Relaxed structures: Li2PbSnS2Se2

In Li2PbSnS2Se2, one S atom in 8 was replaced by O, P or As. All runs used one cell of 32 atoms, in which the atoms and the lattice relaxed.

O substituting for S in Li2PbSnS2Se2 (C2), 1 in 8, relaxed in HSE06:
32
Lattice="4.0962 6.7066 -5.2287 4.1785 -6.7518 -5.2208 -10.6726 0.0642 -0.2787" pbc="T T T"
Li -0.844 0.044 -9.27
O 2.63 -1.972 -8.368
S -2.59 1.527 -8.413
Sn -4.486 0.104 -8.08
Sn 1.059 -3.178 -8.028
S -0.831 -1.756 -7.655
S 4.129 1.265 -7.664
Li 2.654 -0.576 -6.993
Li -2.627 -3.268 -6.875
Li -2.816 3.443 -6.884
Se -4.27 5.434 -6.111
Se 1.27 -4.638 -5.974
Se -4.149 -1.316 -6.05
Se 1.054 2.033 -5.921
Pb -6.51 -3.603 -5.481
Pb 3.74 3.102 -5.411
Pb -1.015 -0.211 -5.23
Pb -1.307 6.312 -5.033
Se -3.467 -4.679 -4.791
Se -3.246 2.05 -4.779
Se 1.859 -1.389 -4.623
Se 1.661 5.316 -4.595
Li -4.869 0.15 -3.993
Li 0.382 -3.436 -3.884
Li -0.072 3.561 -3.73
S -6.663 1.666 -3.297
S -1.28 -1.938 -2.911
Sn -8.53 0.219 -2.911
Sn -3.3 -3.225 -2.746
S -5.157 -1.756 -2.412
S 0.149 1.483 -2.353
Li -1.598 0.006 -1.46

O substituting for S in Li2PbSnS2Se2 (C2), 1 in 8, relaxed in PBEsol:
32
Lattice="4.1085 6.6855 -5.2388 4.1732 -6.7067 -5.2142 -10.4154 0.052 -0.0685" pbc="T T T"
Pb 2.989 -0.376 -10.182
Li -0.646 0.062 -9.137
O 2.738 -1.917 -8.28
S -2.292 1.534 -8.189
Sn 1.16 -3.131 -7.934
Sn -4.199 0.103 -7.882
S 4.166 1.301 -7.653
S -0.748 -1.72 -7.56
Li 2.65 -0.476 -6.932
Li -2.641 3.443 -6.762
Li -2.427 -3.256 -6.687
Se 1.315 -4.647 -5.897
Se -4.062 5.389 -5.931
Se -3.917 -1.33 -5.829
Se 1.205 1.956 -5.829
Pb 3.924 3.107 -5.355
Pb -6.24 -3.541 -5.239
Pb -0.972 -0.16 -5.14
Se -3.284 -4.689 -4.683
Se -3.184 2.052 -4.712
Se 1.907 -1.424 -4.619
Se 1.757 5.24 -4.599
Li 0.436 -3.414 -3.84
Li -4.663 0.117 -3.811
Li 0.009 3.567 -3.688
S -6.367 1.637 -3.042
S -1.146 -1.905 -2.822
Sn -8.284 0.228 -2.723
Sn -3.148 -3.234 -2.615
S 0.128 1.502 -2.356
S -5.034 -1.774 -2.32
Li -1.513 -0.007 -1.378

O substituting for S in Li2PbSnS2Se2 (C2), 1 in 8, relaxed in r2SCAN:
32
Lattice="4.1075 6.7236 -5.2513 4.1913 -6.7726 -5.2471 -10.628 0.0659 -0.2201" pbc="T T T"
Li -0.791 0.048 -9.282
O 2.671 -1.973 -8.376
S -2.518 1.534 -8.391
Sn -4.416 0.101 -8.059
Sn 1.094 -3.185 -8.04
S -0.802 -1.758 -7.673
S 4.158 1.275 -7.691
Li 2.654 -0.548 -7.004
Li -2.576 -3.282 -6.85
Li -2.781 3.457 -6.881
Se -4.235 5.44 -6.087
Se 1.274 -4.664 -5.987
Se -4.096 -1.322 -6.019
Se 1.091 2.017 -5.93
Pb -6.461 -3.603 -5.447
Pb 3.793 3.1 -5.404
Pb -1.02 -0.205 -5.238
Pb -1.292 6.328 -5.03
Se -3.408 -4.703 -4.778
Se -3.221 2.065 -4.775
Se 1.896 -1.403 -4.639
Se 1.7 5.315 -4.602
Li -4.818 0.142 -3.961
Li 0.404 -3.441 -3.891
Li -0.044 3.57 -3.737
S -6.596 1.662 -3.23
S -1.252 -1.931 -2.909
Sn -8.481 0.219 -2.868
Sn -3.264 -3.243 -2.727
S -5.129 -1.77 -2.4
S 0.153 1.492 -2.364
Li -1.585 0.004 -1.444

P substituting for S in Li2PbSnS2Se2 (C2), 1 in 8, spin-polarized, relaxed in HSE06:
32
Lattice="4.2228 6.875 -5.2472 4.2561 -6.8846 -5.2309 -10.6872 0.0262 -0.087" pbc="T T T"
Li -0.668 0.016 -9.15
S -2.396 1.5 -8.276
Sn 1.049 -3.304 -7.872
P 3.106 -1.932 -7.911
Sn -4.325 0.144 -7.909
S -0.952 -1.965 -7.644
S 4.464 1.575 -7.529
Li -2.606 3.441 -6.771
Li -2.645 -3.467 -6.703
Li 2.693 0.269 -6.595
Se -4.091 5.489 -5.983
Se 1.222 -4.881 -5.891
Se -4.087 -1.366 -5.906
Se 1.175 2.094 -5.907
Pb 4.123 -3.664 -5.417
Pb -1.173 -0.268 -5.349
Pb -6.301 3.239 -5.302
Pb -1.102 6.648 -5.17
Se -3.429 -4.832 -4.673
Se 1.864 -1.382 -4.749
Se -3.515 2.119 -4.688
Se 1.745 5.492 -4.584
Li 0.424 -3.441 -3.884
Li -4.905 0.019 -3.843
Li 0.66 3.307 -3.781
S -1.286 -1.927 -2.997
S -6.669 1.512 -3.031
Sn -3.235 -3.305 -2.684
Sn 2.112 0.062 -2.672
S 0.141 1.412 -2.395
S -5.133 -1.879 -2.324
Li -1.594 -0.051 -1.453

P substituting for S in Li2PbSnS2Se2 (C2), 1 in 8, spin-polarized, relaxed in PBEsol:
32
Lattice="4.2102 6.8283 -5.2231 4.2416 -6.8375 -5.2078 -10.4592 0.0251 0.0699" pbc="T T T"
Li -0.534 -0.019 -9.011
S -2.148 1.46 -8.013
Sn 1.157 -3.285 -7.75
P 3.207 -1.903 -7.753
Sn -4.122 0.135 -7.705
S -0.872 -1.954 -7.564
S 4.435 1.575 -7.52
Li 2.706 0.254 -6.592
Li -2.462 3.411 -6.608
Li -2.481 -3.435 -6.545
Se 1.247 -4.906 -5.782
Se 1.251 2.074 -5.786
Se -3.914 5.416 -5.806
Se -3.932 -1.402 -5.697
Pb 4.208 -3.585 -5.374
Pb -1.061 -0.165 -5.288
Pb -6.176 3.271 -5.115
Pb -1.019 6.613 -5.042
Se 1.915 -1.409 -4.762
Se -3.3 -4.843 -4.576
Se -3.343 2.065 -4.592
Se 1.821 5.399 -4.56
Li 0.479 -3.421 -3.854
Li -4.72 0.046 -3.695
Li 0.606 3.32 -3.719
S -1.153 -1.894 -2.904
S -6.44 1.524 -2.858
Sn 2.106 0.066 -2.675
Sn -3.117 -3.264 -2.603
S 0.124 1.416 -2.384
S -5.04 -1.857 -2.24
Li -1.548 -0.04 -1.401

P substituting for S in Li2PbSnS2Se2 (C2), 1 in 8, spin-polarized, relaxed in r2SCAN:
32
Lattice="4.2377 6.8868 -5.2603 4.2607 -6.9013 -5.2589 -10.6768 0.0183 -0.059" pbc="T T T"
Li -0.643 0.009 -9.164
S -2.366 1.503 -8.282
P 3.127 -1.936 -7.955
Sn 1.073 -3.314 -7.902
Sn -4.294 0.13 -7.916
S -0.933 -1.969 -7.659
S 4.473 1.565 -7.562
Li -2.591 3.44 -6.767
Li -2.627 -3.475 -6.712
Li 2.704 0.243 -6.619
Se -4.07 5.494 -5.968
Se 1.227 -4.893 -5.911
Se -4.07 -1.378 -5.9
Se 1.192 2.085 -5.916
Pb 4.124 -3.668 -5.432
Pb -1.163 -0.268 -5.348
Pb -6.303 3.237 -5.3
Pb -1.112 6.649 -5.168
Se -3.396 -4.859 -4.678
Se 1.889 -1.399 -4.745
Se -3.483 2.106 -4.686
Se 1.797 5.485 -4.59
Li 0.427 -3.457 -3.902
Li -4.883 0.018 -3.836
Li 0.655 3.317 -3.795
S -1.272 -1.933 -2.987
S -6.648 1.518 -3.015
Sn -3.226 -3.322 -2.685
Sn 2.12 0.068 -2.676
S 0.142 1.418 -2.397
S -5.131 -1.895 -2.33
Li -1.595 -0.047 -1.445

As substituting for S in Li2PbSnS2Se2 (C2), 1 in 8, spin-polarized, relaxed in HSE06:
32
Lattice="4.2466 6.8833 -5.2855 4.2825 -6.8401 -5.199 -10.8277 0.0279 -0.1494" pbc="T T T"
Li -0.723 0.052 -9.208
S -2.472 1.469 -8.281
Sn -4.446 0.185 -7.968
Sn 0.983 -3.305 -7.825
As 3.124 -1.896 -7.787
S -1.009 -1.926 -7.677
S 4.518 1.658 -7.483
Li -2.695 -3.446 -6.75
Li -2.664 3.445 -6.847
Li 2.705 0.393 -6.56
Se -4.201 5.475 -6.1
Se -4.236 -1.378 -5.99
Se 1.011 2.087 -6.006
Se 1.029 -4.942 -5.892
Pb 4.401 -3.513 -5.427
Pb -1.102 -0.215 -5.438
Pb -6.259 3.319 -5.353
Pb -1.059 6.671 -5.341
Se 1.781 -1.334 -4.777
Se -3.556 -4.774 -4.727
Se -3.609 2.146 -4.735
Se 1.681 5.514 -4.631
Li 0.393 -3.425 -3.867
Li -5 0.047 -3.914
Li 0.69 3.282 -3.847
S -6.812 1.483 -3.108
S -1.35 -1.912 -3.003
Sn -3.308 -3.271 -2.721
Sn 2.093 0.062 -2.668
S -5.224 -1.849 -2.39
S 0.156 1.46 -2.366
Li -1.62 -0.018 -1.455

As substituting for S in Li2PbSnS2Se2 (C2), 1 in 8, spin-polarized, relaxed in PBEsol:
32
Lattice="4.2265 6.8618 -5.2323 4.2311 -6.8488 -5.2107 -10.4776 0.0042 0.0617" pbc="T T T"
Li -0.51 -0.026 -9.005
S -2.155 1.449 -8.031
Sn 1.148 -3.304 -7.759
As 3.264 -1.853 -7.795
Sn -4.144 0.142 -7.731
S -0.893 -1.98 -7.58
S 4.455 1.632 -7.505
Li -2.502 -3.456 -6.56
Li -2.437 3.396 -6.593
Li 2.739 0.334 -6.524
Se 1.225 -4.917 -5.781
Se 1.195 2.088 -5.809
Se -3.909 5.421 -5.82
Se -3.947 -1.408 -5.732
Pb 4.217 -3.623 -5.326
Pb -1.087 -0.191 -5.314
Pb -1.042 6.673 -5.161
Pb -6.132 3.291 -5.114
Se 1.904 -1.397 -4.781
Se -3.34 -4.846 -4.592
Se -3.381 2.052 -4.594
Se 1.8 5.433 -4.572
Li 0.476 -3.412 -3.856
Li -4.767 0.027 -3.738
Li 0.748 3.288 -3.69
S -1.179 -1.899 -2.915
S -6.484 1.501 -2.866
Sn 2.082 0.052 -2.678
Sn -3.136 -3.277 -2.61
S 0.117 1.421 -2.365
S -5.08 -1.886 -2.295
Li -1.567 -0.039 -1.41

As substituting for S in Li2PbSnS2Se2 (C2), 1 in 8, spin-polarized, relaxed in r2SCAN:
32
Lattice="4.2618 6.9002 -5.2923 4.2748 -6.8586 -5.2264 -10.7875 0.0101 -0.1095" pbc="T T T"
Li -0.684 0.041 -9.206
S -2.429 1.475 -8.282
Sn -4.393 0.165 -7.958
Sn 1.008 -3.323 -7.852
As 3.141 -1.9 -7.842
S -0.989 -1.937 -7.687
S 4.513 1.646 -7.519
Li -2.628 3.441 -6.822
Li -2.666 -3.46 -6.743
Li 2.716 0.365 -6.571
Se -4.162 5.475 -6.066
Se -4.194 -1.391 -5.964
Se 1.043 2.082 -5.995
Se 1.04 -4.953 -5.906
Pb 4.392 -3.515 -5.444
Pb -1.091 -0.225 -5.43
Pb -6.248 3.305 -5.344
Pb -1.053 6.68 -5.326
Se 1.813 -1.358 -4.773
Se -3.51 -4.809 -4.717
Se -3.567 2.126 -4.727
Se 1.739 5.507 -4.63
Li 0.407 -3.442 -3.882
Li -4.958 0.039 -3.891
Li 0.7 3.293 -3.841
S -6.771 1.484 -3.077
S -1.326 -1.921 -2.988
Sn -3.285 -3.292 -2.709
Sn 2.096 0.066 -2.672
S -5.211 -1.872 -2.385
S 0.151 1.463 -2.367
Li -1.611 -0.018 -1.438
